Computed properties of HfZr5N2 (C2)

This crystal was derived from Hf3N (P6322) by replacing 83.3% of the Hf by Zr in an ordered pattern.

How was it computed?
Structure relaxed by r2SCAN in a DFT program. Relaxed separately: the hybrid HSE06 and PBEsol.

Computing times, on virtual CPUs of a shared AMD EPYC server
Method | k-points | One run
r2SCAN | 8×8×8 | 3.2 min on 1 CPU
PBEsol | 8×8×8 | 2.1 min on 1 CPU
HSE06 | 7×7×7 | 84 s on 8 CPUs
HSE12s | 7×7×7 | 90 s on 8 CPUs
One run is the wall time to compute the 8-atom cell from scratch, at fixed geometry with those k-points, plus any analysis of its bands, orbitals and charges, which differs between methods.

HSE06 tends to make a metal's bands too wide and its moments too large, so a GGA is often nearer to measurement. The density of states is a broadened average over interpolated bands, and can be 20% or more from the value at the Fermi level itself.

Where are the atoms?
The crystal is monoclinic (C2). Its primitive cell in extended XYZ format, in Å:
8
Lattice="5.6382 -0.0163 -0.0201 -2.8332 4.9072 0 -0.0188 -0.0108 5.2586" pbc="T T T"
N -0.026 3.25 3.924
N 2.818 1.62 1.315
Zr 1.951 -0.005 2.628
Zr 0.971 1.7 -0.006
Zr 3.662 -0.018 5.244
Zr 1.815 3.188 2.611
Zr -1.837 3.182 0
Hf -1.005 1.718 2.629

What does the calculation predict?
Formation energy (eV/atom): r2SCAN gives −1.050, HSE06 gives −1.024, PBEsol gives −1.029
Volume per atom (Å³): r2SCAN gives 18.16, HSE06 gives 18.02, PBEsol gives 17.62
Bulk modulus (GPa): PBEsol gives 146
Density of states within 0.4 eV of E_F (states/eV per atom): r2SCAN gives 0.60, HSE06 gives 0.37, PBEsol gives 0.72
Shear modulus (GPa): PBEsol gives 66
Debye temperature from elasticity (K): PBEsol gives 373

It has no band gap in r2SCAN, and the states at the Fermi level are mainly Zr d. It has none in HSE06 or HSE12s either.

What is known of its stability?
At 0 K, r2SCAN finds no imaginary vibration at the zone centre.